Crystal record: W2Sn3Se10 (C2/m)

W2Sn3Se10 was modelled from Mo2Sn3Se10 (C2/m; itself made from SnSe2 by substitution) by replacing Mo by W.

We optimised the atoms and lattice with plane-wave r2SCAN+rVV10 in VASP, keeping the symmetry. For comparison we relaxed it with rev-vdW-DF2 (VASP).

Computing times, on virtual CPUs of a shared Intel Xeon server
Method | k-points | One run
r2SCAN+rVV10 (VASP) | 9×6×9 | 8.2 min on 16 CPUs
rev-vdW-DF2 (VASP) | 9×6×9 | 5.7 min on 16 CPUs
TM (VASP) | 9×6×9 | 10 min on 16 CPUs
HSE06 (VASP) | 5×3×5 | 2.1 h on 16 CPUs
One run is the wall time to compute the 15-atom cell from scratch, at fixed geometry with those k-points, plus any analysis of its bands, orbitals and charges, which differs between methods.

A machine-learned potential finds that this structure, once disturbed, distorts and gains at least 27 meV per atom. The density of states is a broadened average over interpolated bands, and can be 20% or more from the value at the Fermi level itself.

The crystal is monoclinic (C2/m). Its primitive cell in POSCAR format:
W2Sn3Se10
1.0
0 3.6405 0
-0.1248 0 5.979
17.0142 -1.8203 -0.3045
Se W Sn
10 2 3
Direct
0.0704 0.2497 0.1407
0.5404 0.7418 0.0807
0.4596 0.2582 0.9193
0.9296 0.7503 0.8593
0.8699 0.2451 0.7399
0.3394 0.7533 0.6787
0.2671 0.2701 0.5341
0.7329 0.7299 0.4659
0.6606 0.2467 0.3213
0.1301 0.7549 0.2601
0.5991 0.9992 0.1982
0.4009 0.0008 0.8018
0 0 0
0.7991 0.0036 0.5982
0.2009 0.9964 0.4018

Property | Method and value
Formation energy (eV/atom) | r2SCAN+rVV10 gives −0.339, rev-vdW-DF2 gives −0.282
Volume per atom (Å³) | r2SCAN+rVV10 gives 24.68, rev-vdW-DF2 gives 24.35
Density of states within 0.4 eV of E_F (states/eV per atom) | r2SCAN+rVV10 gives 0.42, rev-vdW-DF2 gives 0.46

It has no band gap in r2SCAN+rVV10, and the states at the Fermi level are mainly W d and Se p.